Relaxed structures: Hg4Zn4Se7Te

In Hg4Zn4Se7Te, every Hg atom was replaced by Mg, Sn or Pb. Each began in the structure of Hg4Zn4Se7Te, and the atoms and the lattice relaxed within its symmetry.

Mg4Zn4Se7Te (P3m1), relaxed in PBEsol (GPAW):
{"group": "P3m1", "cell": {"a": 4.115, "c": 27.244}, "sites": [["Mg", "1a", 0, 0, 0.3655], ["Mg", "1c", "2/3", "1/3", 0.2379], ["Mg", "1c", "2/3", "1/3", 0.5132], ["Mg", "1c", "2/3", "1/3", 0.7579], ["Se", "1a", 0, 0, 0.205], ["Se", "1a", 0, 0, 0.7251], ["Se", "1a", 0, 0, 0.9704], ["Se", "1c", "2/3", "1/3", 0.0878], ["Se", "1c", "2/3", "1/3", 0.3321], ["Se", "1c", "2/3", "1/3", 0.6077], ["Se", "1c", "2/3", "1/3", 0.8527], ["Te", "1a", 0, 0, 0.4671], ["Zn", "1a", 0, 0, 0.1154], ["Zn", "1a", 0, 0, 0.6356], ["Zn", "1a", 0, 0, 0.8805], ["Zn", "1c", "2/3", "1/3", 0.9979]]}

Sn4Zn4Se7Te (P3m1), unstable to distortion according to a learned potential, relaxed in PBEsol (GPAW):
{"group": "P3m1", "cell": {"a": 3.991, "c": 33.162}, "sites": [["Se", "1a", 0, 0, 0.1683], ["Se", "1a", 0, 0, 0.728], ["Se", "1a", 0, 0, 0.9719], ["Se", "1c", "2/3", "1/3", 0.0701], ["Se", "1c", "2/3", "1/3", 0.3195], ["Se", "1c", "2/3", "1/3", 0.6299], ["Se", "1c", "2/3", "1/3", 0.8729], ["Sn", "1a", 0, 0, 0.3652], ["Sn", "1c", "2/3", "1/3", 0.2149], ["Sn", "1c", "2/3", "1/3", 0.5286], ["Sn", "1c", "2/3", "1/3", 0.7746], ["Te", "1a", 0, 0, 0.4753], ["Zn", "1a", 0, 0, 0.092], ["Zn", "1a", 0, 0, 0.651], ["Zn", "1a", 0, 0, 0.8958], ["Zn", "1c", "2/3", "1/3", 0.9938]]}

Pb4Zn4Se7Te (P3m1), unstable to distortion according to a learned potential, relaxed in PBEsol (GPAW):
{"group": "P3m1", "cell": {"a": 4.078, "c": 32.558}, "sites": [["Pb", "1a", 0, 0, 0.3658], ["Pb", "1c", "2/3", "1/3", 0.2183], ["Pb", "1c", "2/3", "1/3", 0.5268], ["Pb", "1c", "2/3", "1/3", 0.7739], ["Se", "1a", 0, 0, 0.1706], ["Se", "1a", 0, 0, 0.726], ["Se", "1a", 0, 0, 0.9741], ["Se", "1c", "2/3", "1/3", 0.0726], ["Se", "1c", "2/3", "1/3", 0.3182], ["Se", "1c", "2/3", "1/3", 0.6275], ["Se", "1c", "2/3", "1/3", 0.8746], ["Te", "1a", 0, 0, 0.4709], ["Zn", "1a", 0, 0, 0.0928], ["Zn", "1a", 0, 0, 0.6484], ["Zn", "1a", 0, 0, 0.8964], ["Zn", "1c", "2/3", "1/3", 0.9946]]}

Sn4Zn4Se7Te (P3m1), held on the lattice of Hg4Zn4Se7Te, relaxed in r2SCAN (VASP):
{"group": "P3m1", "cell": {"a": 4.199, "c": 28.039}, "sites": [["Se", "1a", 0, 0, 0.1759], ["Se", "1a", 0, 0, 0.7276], ["Se", "1a", 0, 0, 0.9765], ["Se", "1c", "2/3", "1/3", 0.0761], ["Se", "1c", "2/3", "1/3", 0.3211], ["Se", "1c", "2/3", "1/3", 0.6302], ["Se", "1c", "2/3", "1/3", 0.8768], ["Sn", "1a", 0, 0, 0.3657], ["Sn", "1c", "2/3", "1/3", 0.2198], ["Sn", "1c", "2/3", "1/3", 0.528], ["Sn", "1c", "2/3", "1/3", 0.773], ["Te", "1a", 0, 0, 0.4698], ["Zn", "1a", 0, 0, 0.0893], ["Zn", "1a", 0, 0, 0.6417], ["Zn", "1a", 0, 0, 0.8909], ["Zn", "1c", "2/3", "1/3", 0.9892]]}

Sn4Zn4Se7Te (P3m1), held on the lattice of Hg4Zn4Se7Te, relaxed in PBEsol (GPAW):
{"group": "P3m1", "cell": {"a": 4.173, "c": 27.813}, "sites": [["Se", "1a", 0, 0, 0.176], ["Se", "1a", 0, 0, 0.7271], ["Se", "1a", 0, 0, 0.9762], ["Se", "1c", "2/3", "1/3", 0.0756], ["Se", "1c", "2/3", "1/3", 0.3211], ["Se", "1c", "2/3", "1/3", 0.6311], ["Se", "1c", "2/3", "1/3", 0.8768], ["Sn", "1a", 0, 0, 0.3668], ["Sn", "1c", "2/3", "1/3", 0.2204], ["Sn", "1c", "2/3", "1/3", 0.5293], ["Sn", "1c", "2/3", "1/3", 0.7732], ["Te", "1a", 0, 0, 0.4704], ["Zn", "1a", 0, 0, 0.089], ["Zn", "1a", 0, 0, 0.6406], ["Zn", "1a", 0, 0, 0.89], ["Zn", "1c", "2/3", "1/3", 0.9881]]}
